YZrNi2Al (Imm2)

This crystal was built from YZrCo2Al (Imm2) by replacing Co by Ni.

VASP relaxed the cell in r2SCAN, with PBE PAW potentials (Al, Ni, Y_sv, Zr_sv), a 450 eV cutoff, Gaussian smearing of 0.1 eV. That geometry also served for LDA (VASP). A copy was also relaxed with PBEsol (Quantum ESPRESSO) and the machine-learned potential PET-OMat-S.

Computing times, on virtual CPUs of a shared AMD EPYC server
Method | k-points | One run
r2SCAN (VASP) | 11×11×11 | not given
r2SCAN (GPAW) | 11×11×11 | 7.7 min on 8 CPUs
PBEsol (Quantum ESPRESSO) | 11×11×11 | not given
LDA (VASP) | 11×11×11 | not given
TM (VASP) | 11×11×11 | not given
PET-OMat-S | n/a | under 1 s on 1 CPU
PBEsol+DMFT (w2dynamics) | 10×10×10 | not given
One run is the wall time to compute the 5-atom cell from scratch, at fixed geometry with those k-points, plus any analysis of its bands, orbitals and charges, which differs between methods. DMFT's k-points and times are for primitive cells, which can have fewer atoms, and one run covers its bands and all the iterations of its loop.

The properties listed below are for a state with no moment on Ni. The density of states is a broadened average over interpolated bands, and can be 20% or more from the value at the Fermi level itself. The k-mesh alone can make changes of about 3% in the density of states, so its trend here is hardly resolved.

Property | r2SCAN | PBEsol | PET-OMat-S | LDA
Formation energy (eV/atom) | −0.501 | −0.494 | −0.504 | n/a
Volume per atom (Å³) | 17.32 | 16.90 | 17.45 | n/a
Bulk modulus (GPa) | n/a | n/a | 107 | n/a
Density of states within 0.4 eV of E_F (states/eV per atom) | 0.86 | 0.91 | n/a | 0.94

It has no band gap in r2SCAN, and the states at the Fermi level are mainly Ni d and Zr d. Dynamical mean-field theory (PBEsol+DMFT in w2dynamics; U = 8.5 eV and J = 0.93 eV on Ni d) describes the paramagnet at 600 K. Such results depend on U and J. The paramagnet is a Fermi liquid. It has a mass enhancement of 1.1 and no large unscreened d moment.

At 0 K, PET-OMat-S finds no imaginary vibration in a supercell of 40 atoms.

The crystal is orthorhombic (Imm2). Its primitive cell in POSCAR format:
YZrNi2Al
1.0
-2.0333 2.6477 4.0214
2.0333 -2.6477 4.0214
2.0333 2.6477 -4.0214
Al Ni Y Zr
1 2 1 1
Direct
0.2991 0.7991 0.5
0.5593 0.291 0.2684
0.0226 0.291 0.7316
0.9974 0.9974 0
0.5942 0.5942 0